Crystal record: Ba8CuGa2 (C2/m)

The starting structure is a calculated one from the Alexandria database (agm003529340).

Method
The DFT code relaxed the cell in r2SCAN, with the DFT code's soft PAW datasets, plane waves to 500 eV, Gaussian smearing of 0.1 eV. A copy was also relaxed with PBEsol, the machine-learned potential PET-OMat-S and the hybrid HSE06.

Computing times, on virtual CPUs of a shared AMD EPYC server
Method | k-points | One run
r2SCAN | 6×5×6 | 90 s on 4 CPUs
PBEsol | 6×5×6 | 58 s on 2 CPUs
r2SCAN+D4 | 6×5×6 | 5.3 min on 8 CPUs
HSE06 | 6×5×6 | 2.4 min on 16 CPUs
PET-OMat-S | n/a | under 1 s on 1 CPU
One run is the wall time to compute the 11-atom cell from scratch, at fixed geometry with those k-points, plus any analysis of its bands, orbitals and charges, which differs between methods.

HSE06 tends to make a metal's bands too wide and its moments too large, so a GGA is often nearer to measurement. The density of states is a broadened average over interpolated bands, and can be 20% or more from the value at the Fermi level itself. The k-mesh alone can make changes of about 3% in the density of states, so its trend here is hardly resolved.

Structure
The crystal is monoclinic (C2/m). Its primitive cell in extended XYZ format, in Å:
11
Lattice="0 5.7119 0 -2.0585 0 7.7846 10.5803 -2.856 0.0442" pbc="T T T"
Cu 0 0 0
Ga 5.979 0 2.23
Ga 2.543 2.856 5.598
Ba 1.162 0 3.35
Ba 7.36 2.856 4.479
Ba 1.485 0 7.511
Ba 7.037 2.856 0.318
Ba 4.704 0 5.352
Ba 3.818 2.856 2.477
Ba 9.365 0 1.578
Ba -0.843 2.856 6.251

Properties
Formation energy (eV/atom): r2SCAN gives −0.147, PBEsol gives −0.125, PET-OMat-S gives −0.104, HSE06 gives −0.121
Bulk modulus (GPa): PBEsol gives 15, PET-OMat-S gives 13
Density of states within 0.4 eV of E_F (states/eV per atom): r2SCAN gives 0.95, PBEsol gives 1.01, HSE06 gives 0.84
Shear modulus (GPa): PBEsol gives 9, PET-OMat-S gives 7

Stability
At 0 K, PBEsol finds no imaginary vibration at the zone centre.